Relaxed structures: RhPd4Ni4

Films of RhPd4Ni4 were cut with (100) or (110) faces. Each has the bulk's composition, and bare surfaces. Indices refer to the conventional cell of the ordered crystal (I4/mmm). The in-plane lattice was held at the bulk's, and all atoms relaxed.

RhPd4Ni4 (I4/mmm), spin-polarized, relaxed in r2SCAN:
{"group": "I4/mmm", "cell": {"a": 8.007, "c": 3.672}, "sites": [["Ni", "8h", 0.1628, 0.1628, 0.5], ["Pd", "8i", 0, 0.3247, 0], ["Rh", "2a", 0, 0, 0]]}

RhPd4Ni4 (I4/mmm), spin-polarized, relaxed in r2SCAN+rVV10:
{"group": "I4/mmm", "cell": {"a": 7.974, "c": 3.656}, "sites": [["Ni", "8h", 0.1631, 0.1631, 0.5], ["Pd", "8i", 0, 0.3249, 0], ["Rh", "2a", 0, 0, 0]]}

The (100) surface of RhPd4Ni4 (I4/mmm), 7.9 Å film, spin-polarized, relaxed in r2SCAN:
18
Lattice="8.0064 0 0 0 3.6725 0 0 0 19.7386" pbc="T T F"
Pd 0 0 6.5
Ni 2.76 0 6.766
Ni 5.247 0 6.766
Rh 4.003 1.836 7.767
Pd 1.378 1.836 7.89
Pd 6.628 1.836 7.89
Ni 2.677 0 9.172
Ni 5.329 0 9.172
Pd 0 0 9.317
Pd 4.003 1.836 10.421
Ni 1.326 1.836 10.566
Ni 6.68 1.836 10.566
Pd 2.625 0 11.848
Pd 5.381 0 11.848
Rh 0 0 11.972
Ni 1.244 1.836 12.972
Ni 6.763 1.836 12.972
Pd 4.003 1.836 13.238

The (100) surface of RhPd4Ni4 (I4/mmm), 7.9 Å film, spin-polarized, relaxed in PBEsol:
18
Lattice="7.9323 0 0 0 3.6576 0 0 0 19.7386" pbc="T T F"
Pd 0 0 6.539
Ni 2.723 0 6.776
Ni 5.21 0 6.776
Rh 3.966 1.829 7.802
Pd 1.37 1.829 7.899
Pd 6.562 1.829 7.899
Ni 2.662 0 9.185
Ni 5.27 0 9.185
Pd 0 0 9.305
Pd 3.966 1.829 10.434
Ni 1.304 1.829 10.553
Ni 6.628 1.829 10.553
Pd 2.596 0 11.84
Pd 5.336 0 11.84
Rh 0 0 11.936
Ni 1.244 1.829 12.963
Ni 6.689 1.829 12.963
Pd 3.966 1.829 13.199

The (100) surface of RhPd4Ni4 (I4/mmm), 7.9 Å film, spin-polarized, relaxed in r2SCAN+rVV10:
18
Lattice="7.9742 0 0 0 3.6564 0 0 0 19.7386" pbc="T T F"
Pd 0 0 6.506
Ni 2.744 0 6.765
Ni 5.231 0 6.765
Rh 3.987 1.828 7.774
Pd 1.371 1.828 7.899
Pd 6.603 1.828 7.899
Ni 2.666 0 9.172
Ni 5.308 0 9.172
Pd 0 0 9.32
Pd 3.987 1.828 10.418
Ni 1.321 1.828 10.566
Ni 6.653 1.828 10.566
Pd 2.616 0 11.84
Pd 5.358 0 11.84
Rh 0 0 11.964
Ni 1.244 1.828 12.974
Ni 6.731 1.828 12.974
Pd 3.987 1.828 13.232

The (110) surface of RhPd4Ni4 (I4/mmm), 11.2 Å film, spin-polarized, relaxed in r2SCAN:
18
Lattice="5.9517 0.0092 0 -1.1384 3.4916 0 0 0 22.263" pbc="T T F"
Pd 3.626 1.182 6.438
Pd 1.187 2.318 6.438
Ni 0 0 6.672
Ni 1.785 0.582 8.284
Rh -0.569 1.746 8.284
Ni 3.028 2.919 8.284
Pd 3.64 1.187 10.139
Pd 1.174 2.314 10.139
Ni 0 0 10.165
Pd 1.743 0.568 12.124
Ni -0.569 1.746 12.098
Pd 3.071 2.933 12.124
Rh 0 0 13.979
Ni 3.598 1.173 13.979
Ni 1.216 2.328 13.979
Ni -0.569 1.746 15.591
Pd 1.756 0.573 15.825
Pd 3.057 2.928 15.825

The (110) surface of RhPd4Ni4 (I4/mmm), 11.2 Å film, spin-polarized, relaxed in r2SCAN+rVV10:
18
Lattice="5.9275 0.0098 0 -1.1335 3.4763 0 0 0 22.263" pbc="T T F"
Pd 3.613 1.178 6.45
Pd 1.181 2.308 6.45
Ni 0 0 6.675
Ni 1.78 0.58 8.295
Rh -0.567 1.738 8.294
Ni 3.014 2.906 8.295
Pd 3.625 1.182 10.143
Pd 1.169 2.304 10.143
Ni 0 0 10.168
Pd 1.736 0.566 12.12
Ni -0.567 1.738 12.095
Pd 3.058 2.92 12.12
Rh 0 0 13.969
Ni 3.581 1.167 13.968
Ni 1.214 2.319 13.968
Ni -0.567 1.738 15.588
Pd 1.748 0.57 15.813
Pd 3.046 2.916 15.813
